Relaxed structures: InAlPAs

One point defect at a time was put into InAlPAs: In vacancy; Al interstitial. The perfect cell has 28 atoms. Its lattice was held, and the atoms relaxed.

A neutral Al interstitial in InAlPAs (R3m), 28-atom cell, relaxed in PBE (VASP):
{"group": "R3", "cell": {"a": 10.896, "c": 20.339}, "sites": [["Al", "3a", 0, 0, 0.5517], ["Al", "3a", 0, 0, 0.6794], ["Al", "9b", 0.0453, 0.2337, 0.3737], ["Al", "9b", 0.1419, 0.7083, 0.7041], ["As", "3a", 0, 0, 0.8118], ["As", "9b", 0.0452, 0.2268, 0.4959], ["As", "9b", 0.1715, 0.7455, 0.8233], ["In", "3a", 0, 0, 0.2149], ["In", "9b", 0.0287, 0.218, 0.8788], ["In", "9b", 0.1099, 0.7257, 0.2147], ["P", "3a", 0, 0, 0.3405], ["P", "9b", 0.0432, 0.2367, 0.0054], ["P", "9b", 0.132, 0.718, 0.3414]]}
